Crystal record: Pb2MgBr6 (P-3m1)

This crystal was built from Ca2MgF6 (P-3m1; itself made from CaF2 by substitution) by replacing Ca by Pb, then replacing Pb by Ba, then replacing F by Br, then replacing Ba by Pb.

VASP relaxed the cell in PBE, with PBE PAW potentials (Mg, Br, Pb_d), a 450 eV cutoff, Gaussian smearing of 0.02 eV. That geometry also served for the hybrid HSE06@PBE (GPAW).

Computing times, on virtual CPUs of a shared server
Method | k-points | One run
PBE (VASP) | 6×6×2 | not given
rSCAN (GPAW) | 6×6×2 | 4.8 min on 4 CPUs
HSE06@PBE (GPAW) | 3×3×1 | 45 s on 2 CPUs
One run is the wall time to compute the 9-atom cell from scratch, at fixed geometry with those k-points, plus any analysis of its bands, orbitals and charges, which differs between methods.

A machine-learned potential finds that this structure, once disturbed, distorts and gains at least 125 meV per atom. The HSE06@PBE k-mesh misses a band edge, which was reached by a step of 0.26 eV along the PBE bands. Spin-orbit coupling is left out of the properties listed below, though the crystal holds Pb. The formation energy's elemental references include the Br2 molecule. In PBE, the conduction edge lies off the points of symmetry and was only roughly located, which at times puts the electron mass 10% or more off.

The crystal is trigonal (P-3m1). Its primitive cell in JSON:
{"lattice_angstrom": [[5.3224, 0.0, 0.0], [-2.6612, 4.6094, 0.0], [0.0, 0.0, 11.709]], "species": ["Br", "Br", "Br", "Br", "Br", "Br", "Mg", "Pb", "Pb"], "fractional": [[0.3333, 0.6667, 0.5605], [0.0, 0.0, 0.7235], [0.0, 0.0, 0.2765], [0.6667, 0.3333, 0.4395], [0.6667, 0.3333, 0.9016], [0.3333, 0.6667, 0.0984], [0.0, 0.0, 0.5], [0.3333, 0.6667, 0.8156], [0.6667, 0.3333, 0.1844]]}

Property | PBE | HSE06@PBE
Band gap (eV) | 2.68 | 3.66
Formation energy (eV/atom) | −1.070 | n/a
Volume per atom (Å³) | 31.92 | n/a
Harmonic-mean electron mass (m_e) | 0.550 | n/a

In PBE the gap is indirect; the valence edge is mainly Br p; the conduction edge is mainly Pb p. Local-orbital optB88-vdW in the program CP2K has no result, as it failed a test of convergence.

At 0 K, the machine-learned potential PET-OMAD-S finds it unstable against strain.